Relaxed structures: Rb2SeCl4Br2

In Rb2SeCl4Br2, a fraction x of the Br atoms was replaced by I. Every composition used one cell of 9 atoms with 2 of these sites, and the atoms and the lattice relaxed.

Rb2SeCl4Br2 (I4/mmm), relaxed in BLYP (VASP):
{"group": "I4/mmm", "cell": {"a": 7.662, "c": 10.732}, "sites": [["Br", "4e", 0, 0, 0.2476], ["Cl", "8h", 0.2288, 0.2288, 0], ["Rb", "4d", 0, 0.5, 0.25], ["Se", "2a", 0, 0, 0]]}

Rb2SeCl4IBr (I4mm), relaxed in BLYP (VASP):
{"group": "I4mm", "cell": {"a": 7.837, "c": 11.007}, "sites": [["Br", "2a", 0, 0, 0.7606], ["Cl", "8c", 0.2241, 0.2241, 0.0063], ["I", "2a", 0, 0, 0.2661], ["Rb", "4b", 0, 0.5, 0.2209], ["Se", "2a", 0, 0, 0.0063]]}

Rb2SeCl4I2 (I4/mmm), unstable to distortion according to a learned potential, relaxed in BLYP (VASP):
{"group": "I4/mmm", "cell": {"a": 8.005, "c": 10.918}, "sites": [["Cl", "8h", 0.2196, 0.2196, 0], ["I", "4e", 0, 0, 0.2651], ["Rb", "4d", 0, 0.5, 0.25], ["Se", "2a", 0, 0, 0]]}
